Relaxed structures: ZnS

In ZnS, a fraction x of the Zn atoms was replaced by Hg. Every composition used one cell of 8 atoms with 4 of these sites, and the atoms and the lattice relaxed.

ZnS (P42/mnm), relaxed in PBEsol+D3(BJ) (VASP):
{"group": "P4_2/mnm", "cell": {"a": 6.445, "c": 3.794}, "sites": [["S", "4g", 0.1878, 0.8122, 0], ["Zn", "4f", 0.1745, 0.1745, 0]]}

ZnS (P42/mnm), relaxed in vdW-DF3-opt2 (Quantum ESPRESSO):
{"group": "P4_2/mnm", "cell": {"a": 6.544, "c": 3.841}, "sites": [["S", "4g", 0.1868, 0.8132, 0], ["Zn", "4f", 0.1754, 0.1754, 0]]}

ZnS (P42/mnm), relaxed in r2SCAN+D3(BJ)-ATM (our DFT code):
{"group": "P4_2/mnm", "cell": {"a": 6.518, "c": 3.828}, "sites": [["S", "4g", 0.1879, 0.8121, 0], ["Zn", "4f", 0.1742, 0.1742, 0]]}

ZnS (P42/mnm), relaxed in HISS (our DFT code):
{"group": "P4_2/mnm", "cell": {"a": 6.554, "c": 3.833}, "sites": [["S", "4g", 0.1868, 0.8132, 0], ["Zn", "4f", 0.1748, 0.1748, 0]]}

ZnS (P42/mnm), relaxed in AM05 (SIESTA):
{"group": "P4_2/mnm", "cell": {"a": 6.579, "c": 3.848}, "sites": [["S", "4g", 0.1856, 0.8144, 0], ["Zn", "4f", 0.1754, 0.1754, 0]]}

Zn3HgS4 (Amm2), relaxed in r2SCAN (our DFT code):
{"group": "Amm2", "cell": {"a": 3.903, "b": 9.321, "c": 9.739}, "sites": [["Hg", "2a", 0, 0, 0.1764], ["S", "2b", 0.5, 0, 0.3337], ["S", "2b", 0.5, 0, 0.6876], ["S", "4d", 0, 0.1917, 0.9853], ["Zn", "2a", 0, 0, 0.8207], ["Zn", "4e", 0.5, 0.1751, 0.5056]]}

Zn3HgS4 (Amm2), relaxed in PBEsol (our DFT code):
{"group": "Amm2", "cell": {"a": 3.874, "b": 9.273, "c": 9.676}, "sites": [["Hg", "2a", 0, 0, 0.1767], ["S", "2b", 0.5, 0, 0.3341], ["S", "2b", 0.5, 0, 0.6865], ["S", "4d", 0, 0.1905, 0.9857], ["Zn", "2a", 0, 0, 0.8202], ["Zn", "4e", 0.5, 0.1757, 0.5055]]}

Zn3HgS4 (Amm2), relaxed in vdW-DF3-opt2 (Quantum ESPRESSO):
{"group": "Amm2", "cell": {"a": 3.911, "b": 9.309, "c": 9.75}, "sites": [["Hg", "2a", 0, 0, 0.1772], ["S", "2b", 0.5, 0, 0.335], ["S", "2b", 0.5, 0, 0.687], ["S", "4d", 0, 0.1912, 0.9846], ["Zn", "2a", 0, 0, 0.8193], ["Zn", "4e", 0.5, 0.1765, 0.5062]]}

Zn3HgS4 (Amm2), relaxed in HSE06 (our DFT code):
{"group": "Amm2", "cell": {"a": 3.923, "b": 9.392, "c": 9.76}, "sites": [["Hg", "2a", 0, 0, 0.1769], ["S", "2b", 0.5, 0, 0.3324], ["S", "2b", 0.5, 0, 0.6866], ["S", "4d", 0, 0.1904, 0.9869], ["Zn", "2a", 0, 0, 0.8206], ["Zn", "4e", 0.5, 0.1755, 0.5048]]}

ZnHgS2 (Pmn21), relaxed in r2SCAN (our DFT code) (doubtful):
{"group": "Pmn2_1", "cell": {"a": 4.001, "b": 7.075, "c": 6.651}, "sites": [["Hg", "2a", 0, 0.9254, 0.8183], ["S", "2a", 0, 0.5588, 0.8048], ["S", "2a", 0, 0.8895, 0.2108], ["Zn", "2a", 0, 0.5582, 0.1661]]}

ZnHgS2 (Pmn21), relaxed in PBEsol (our DFT code):
{"group": "Pmn2_1", "cell": {"a": 3.967, "b": 6.981, "c": 6.696}, "sites": [["Hg", "2a", 0, 0.921, 0.8138], ["S", "2a", 0, 0.5526, 0.8146], ["S", "2a", 0, 0.898, 0.1984], ["Zn", "2a", 0, 0.5626, 0.1732]]}

ZnHgS2 (Pmn21), relaxed in PBEsol+D3(BJ) (VASP):
{"group": "Pmn2_1", "cell": {"a": 3.913, "b": 6.836, "c": 6.31}, "sites": [["Hg", "2a", 0, 0.9794, 0.8908], ["S", "2a", 0, 0.6075, 0.751], ["S", "2a", 0, 0.8391, 0.2521], ["Zn", "2a", 0, 0.5147, 0.1061]]}

ZnHgS2 (Pmn21), relaxed in vdW-DF3-opt2 (Quantum ESPRESSO):
{"group": "Pmn2_1", "cell": {"a": 3.958, "b": 7.032, "c": 6.458}, "sites": [["Hg", "2a", 0, 0.9792, 0.8889], ["S", "2a", 0, 0.6033, 0.7558], ["S", "2a", 0, 0.8422, 0.2454], ["Zn", "2a", 0, 0.5173, 0.1099]]}

ZnHgS2 (Pmn21), relaxed in r2SCAN+D3(BJ)-ATM (our DFT code):
{"group": "Pmn2_1", "cell": {"a": 3.966, "b": 7.027, "c": 6.477}, "sites": [["Hg", "2a", 0, 0.9616, 0.865], ["S", "2a", 0, 0.5901, 0.7689], ["S", "2a", 0, 0.857, 0.2378], ["Zn", "2a", 0, 0.5301, 0.1282]]}

ZnHgS2 (Pmn21), relaxed in HSE06 (our DFT code):
{"group": "Pmn2_1", "cell": {"a": 4.007, "b": 7.019, "c": 6.796}, "sites": [["Hg", "2a", 0, 0.9248, 0.8179], ["S", "2a", 0, 0.555, 0.8132], ["S", "2a", 0, 0.9, 0.1977], ["Zn", "2a", 0, 0.5618, 0.1711]]}

ZnHgS2 (Pmn21), relaxed in HISS (our DFT code):
{"group": "Pmn2_1", "cell": {"a": 3.99, "b": 6.962, "c": 6.749}, "sites": [["Hg", "2a", 0, 0.9185, 0.8108], ["S", "2a", 0, 0.5501, 0.8175], ["S", "2a", 0, 0.905, 0.1953], ["Zn", "2a", 0, 0.5666, 0.1764]]}

ZnHgS2 (Pmn21), relaxed in AM05 (SIESTA):
{"group": "Pmn2_1", "cell": {"a": 4.01, "b": 7.09, "c": 6.566}, "sites": [["Hg", "2a", 0, 0.9463, 0.8432], ["S", "2a", 0, 0.5799, 0.785], ["S", "2a", 0, 0.8727, 0.2251], ["Zn", "2a", 0, 0.5417, 0.1466]]}

ZnHg3S4 (Amm2), relaxed in r2SCAN (our DFT code):
{"group": "Amm2", "cell": {"a": 4.102, "b": 10.191, "c": 9.747}, "sites": [["Hg", "2a", 0, 0, 0.8213], ["Hg", "4e", 0.5, 0.1842, 0.4911], ["S", "2b", 0.5, 0, 0.3031], ["S", "2b", 0.5, 0, 0.6774], ["S", "4d", 0, 0.1747, 0.0178], ["Zn", "2a", 0, 0, 0.1803]]}

ZnHg3S4 (Amm2), relaxed in PBEsol (our DFT code):
{"group": "Amm2", "cell": {"a": 4.055, "b": 10.136, "c": 9.698}, "sites": [["Hg", "2a", 0, 0, 0.8212], ["Hg", "4e", 0.5, 0.1843, 0.4924], ["S", "2b", 0.5, 0, 0.3051], ["S", "2b", 0.5, 0, 0.6754], ["S", "4d", 0, 0.1733, 0.0162], ["Zn", "2a", 0, 0, 0.181]]}

ZnHg3S4 (Amm2), relaxed in vdW-DF3-opt2 (Quantum ESPRESSO):
{"group": "Amm2", "cell": {"a": 4.115, "b": 10.229, "c": 9.75}, "sites": [["Hg", "2a", 0, 0, 0.8205], ["Hg", "4e", 0.5, 0.1854, 0.4908], ["S", "2b", 0.5, 0, 0.3036], ["S", "2b", 0.5, 0, 0.6758], ["S", "4d", 0, 0.1736, 0.0182], ["Zn", "2a", 0, 0, 0.1819]]}

ZnHg3S4 (Amm2), relaxed in HSE06 (our DFT code):
{"group": "Amm2", "cell": {"a": 4.099, "b": 10.191, "c": 9.799}, "sites": [["Hg", "2a", 0, 0, 0.8209], ["Hg", "4e", 0.5, 0.184, 0.4931], ["S", "2b", 0.5, 0, 0.3055], ["S", "2b", 0.5, 0, 0.6772], ["S", "4d", 0, 0.1746, 0.015], ["Zn", "2a", 0, 0, 0.1803]]}

HgS (P42/mnm), relaxed in vdW-DF3-opt2 (Quantum ESPRESSO):
{"group": "P4_2/mnm", "cell": {"a": 7.214, "c": 4.241}, "sites": [["Hg", "4f", 0.1879, 0.1879, 0], ["S", "4g", 0.178, 0.822, 0]]}

HgS (P42/mnm), relaxed in r2SCAN+D3(BJ)-ATM (our DFT code):
{"group": "P4_2/mnm", "cell": {"a": 7.153, "c": 4.22}, "sites": [["Hg", "4f", 0.1869, 0.1869, 0], ["S", "4g", 0.18, 0.82, 0]]}

HgS (P42/mnm), relaxed in HISS (our DFT code):
{"group": "P4_2/mnm", "cell": {"a": 7.139, "c": 4.188}, "sites": [["Hg", "4f", 0.1863, 0.1863, 0], ["S", "4g", 0.1798, 0.8202, 0]]}
